Relaxed structures: Pd4Cu3Ga2

Films of Pd4Cu3Ga2 with (10-10) faces were cut to different thicknesses. Each has the bulk's composition, and bare surfaces. Indices refer to the conventional cell of the ordered crystal (P-3m1). The in-plane lattice was held at the bulk's, and all atoms relaxed.

Pd4Cu3Ga2 (P-3m1), relaxed in PBEsol:
{"group": "P-3m1", "cell": {"a": 4.185, "c": 7.884}, "sites": [["Cu", "1a", 0, 0, 0], ["Cu", "2d", "1/3", "2/3", 0.4631], ["Ga", "2d", "1/3", "2/3", 0.7774], ["Pd", "2c", 0, 0, 0.3248], ["Pd", "2d", "1/3", "2/3", 0.1112]]}

The (10-10) surface of Pd4Cu3Ga2 (P-3m1), 3.6 Å film, relaxed in r2SCAN:
9
Lattice="4.2044 0 0 0 7.9298 0 0 0 15.4162" pbc="T T F"
Ga 0 6.328 6.53
Pd 0 0.985 6.557
Cu 0 3.685 6.585
Pd 2.102 5.309 7.511
Cu 2.102 0 7.708
Pd 2.102 2.621 7.906
Cu 0 4.245 8.831
Ga 0 1.601 8.886
Pd 0 6.945 8.859

The (10-10) surface of Pd4Cu3Ga2 (P-3m1), 3.6 Å film, relaxed in PBEsol:
9
Lattice="4.1849 0 0 0 7.8839 0 0 0 15.4162" pbc="T T F"
Ga 0 6.298 6.509
Pd 0 0.997 6.579
Cu 0 3.672 6.587
Pd 2.092 5.278 7.525
Cu 2.092 0 7.708
Pd 2.092 2.606 7.891
Cu 0 4.212 8.829
Pd 0 6.887 8.837
Ga 0 1.586 8.907

The (10-10) surface of Pd4Cu3Ga2 (P-3m1), 7.2 Å film, relaxed in r2SCAN:
18
Lattice="4.2044 0 0 0 7.9298 0 0 0 19.0404" pbc="T T F"
Pd 0 0.909 6.594
Ga 0 6.299 6.661
Cu 0 3.738 6.804
Cu 2.102 7.773 7.499
Pd 2.102 2.449 7.573
Pd 2.102 5.24 7.684
Ga 0 1.888 8.908
Pd 0 7.137 9.023
Cu 0 4.437 9.101
Cu 2.102 3.493 9.94
Pd 2.102 0.793 10.017
Ga 2.102 6.042 10.133
Pd 0 2.689 11.357
Cu 0 0.157 11.541
Pd 0 5.481 11.467
Cu 2.102 4.192 12.236
Ga 2.102 1.63 12.379
Pd 2.102 7.02 12.446

The (10-10) surface of Pd4Cu3Ga2 (P-3m1), 7.2 Å film, relaxed in PBEsol:
18
Lattice="4.1849 0 0 0 7.8839 0 0 0 19.0404" pbc="T T F"
Pd 0 0.91 6.62
Ga 0 6.261 6.666
Cu 0 3.702 6.809
Cu 2.092 7.717 7.511
Pd 2.092 2.423 7.581
Pd 2.092 5.188 7.683
Ga 0 1.877 8.928
Pd 0 7.098 9.027
Cu 0 4.413 9.101
Cu 2.092 3.471 9.939
Pd 2.092 0.786 10.014
Ga 2.092 6.007 10.113
Pd 0 2.696 11.358
Cu 0 0.167 11.529
Pd 0 5.461 11.459
Cu 2.092 4.182 12.231
Ga 2.092 1.623 12.375
Pd 2.092 6.974 12.42

The (10-10) surface of Pd4Cu3Ga2 (P-3m1), 10.9 Å film, relaxed in r2SCAN:
27
Lattice="4.2044 0 0 0 7.9298 0 0 0 22.6646" pbc="T T F"
Pd 0 0.974 6.548
Ga 0 6.348 6.561
Cu 0 3.773 6.718
Cu 2.102 7.871 7.504
Pd 2.102 5.311 7.634
Pd 2.102 2.556 7.677
Ga 0 1.806 8.867
Pd 0 7.081 8.938
Cu 0 4.331 9.029
Pd 2.102 0.841 10.07
Cu 2.102 3.637 10.127
Ga 2.102 6.135 10.117
Cu 0 0 11.332
Pd 0 2.549 11.282
Pd 0 5.38 11.383
Ga 2.102 1.795 12.547
Cu 2.102 4.292 12.538
Pd 2.102 7.088 12.595
Cu 0 3.599 13.636
Pd 0 0.849 13.727
Ga 0 6.124 13.798
Pd 2.102 2.619 15.031
Pd 2.102 5.373 14.987
Cu 2.102 0.059 15.161
Cu 0 4.157 15.947
Ga 0 1.582 16.104
Pd 0 6.956 16.117

The (10-10) surface of Pd4Cu3Ga2 (P-3m1), 10.9 Å film, relaxed in PBEsol:
27
Lattice="4.1849 0 0 0 7.8839 0 0 0 22.6646" pbc="T T F"
Pd 0 0.978 6.579
Ga 0 6.311 6.574
Cu 0 3.744 6.731
Cu 2.092 7.822 7.522
Pd 2.092 2.536 7.692
Pd 2.092 5.269 7.653
Ga 0 1.791 8.891
Pd 0 7.038 8.947
Cu 0 4.305 9.034
Pd 2.092 0.836 10.078
Cu 2.092 3.615 10.13
Ga 2.092 6.102 10.12
Cu 0 0 11.332
Pd 0 2.539 11.287
Pd 0 5.345 11.377
Ga 2.092 1.782 12.545
Cu 2.092 4.269 12.535
Pd 2.092 7.048 12.587
Cu 0 3.579 13.631
Pd 0 0.846 13.717
Ga 0 6.093 13.774
Pd 2.092 2.615 15.012
Pd 2.092 5.348 14.973
Cu 2.092 0.062 15.143
Cu 0 4.14 15.933
Ga 0 1.573 16.09
Pd 0 6.906 16.085

The (10-10) surface of Pd4Cu3Ga2 (P-3m1), 14.5 Å film, relaxed in r2SCAN:
36
Lattice="4.2044 0 0 0 7.9298 0 0 0 26.2889" pbc="T T F"
Ga 0 6.32 6.547
Pd 0 0.966 6.573
Cu 0 3.752 6.703
Cu 2.102 7.845 7.492
Pd 2.102 5.288 7.589
Pd 2.102 2.541 7.698
Ga 0 1.805 8.898
Pd 0 7.074 8.935
Cu 0 4.329 9.016
Pd 2.102 0.816 10.059
Cu 2.102 3.611 10.13
Ga 2.102 6.091 10.062
Cu 0 0.02 11.349
Pd 0 2.578 11.325
Pd 0 5.374 11.384
Ga 2.102 1.711 12.488
Cu 2.102 4.228 12.544
Pd 2.102 7.02 12.523
Cu 0 3.702 13.745
Pd 0 0.91 13.766
Ga 0 6.219 13.801
Pd 2.102 2.555 14.905
Cu 2.102 7.91 14.94
Pd 2.102 5.352 14.964
Ga 0 1.839 16.227
Cu 0 4.319 16.159
Pd 0 7.114 16.23
Cu 2.102 3.601 17.273
Pd 2.102 0.856 17.354
Ga 2.102 6.125 17.39
Pd 0 5.389 18.591
Pd 0 2.642 18.7
Cu 0 0.085 18.797
Cu 2.102 4.178 19.586
Ga 2.102 1.61 19.742
Pd 2.102 6.963 19.716

The (10-10) surface of Pd4Cu3Ga2 (P-3m1), 14.5 Å film, relaxed in PBEsol:
36
Lattice="4.1849 0 0 0 7.8839 0 0 0 26.2889" pbc="T T F"
Pd 0 0.969 6.612
Ga 0 6.286 6.574
Cu 0 3.726 6.73
Cu 2.092 7.792 7.515
Pd 2.092 5.243 7.621
Pd 2.092 2.515 7.714
Ga 0 1.796 8.929
Cu 0 4.307 9.036
Pd 0 7.034 8.957
Pd 2.092 0.808 10.07
Cu 2.092 3.584 10.135
Ga 2.092 6.055 10.076
Pd 0 2.57 11.34
Cu 0 0.023 11.359
Pd 0 5.346 11.395
Ga 2.092 1.695 12.488
Cu 2.092 4.198 12.541
Pd 2.092 6.974 12.523
Cu 0 3.686 13.748
Pd 0 0.909 13.765
Ga 0 6.189 13.8
Pd 2.092 2.538 14.893
Pd 2.092 5.314 14.949
Cu 2.092 7.861 14.93
Ga 0 1.829 16.213
Cu 0 4.3 16.154
Pd 0 7.076 16.219
Pd 2.092 0.85 17.331
Cu 2.092 3.577 17.253
Ga 2.092 6.088 17.36
Pd 0 5.369 18.575
Pd 0 2.641 18.668
Cu 0 0.092 18.774
Cu 2.092 4.158 19.559
Ga 2.092 1.598 19.715
Pd 2.092 6.915 19.677
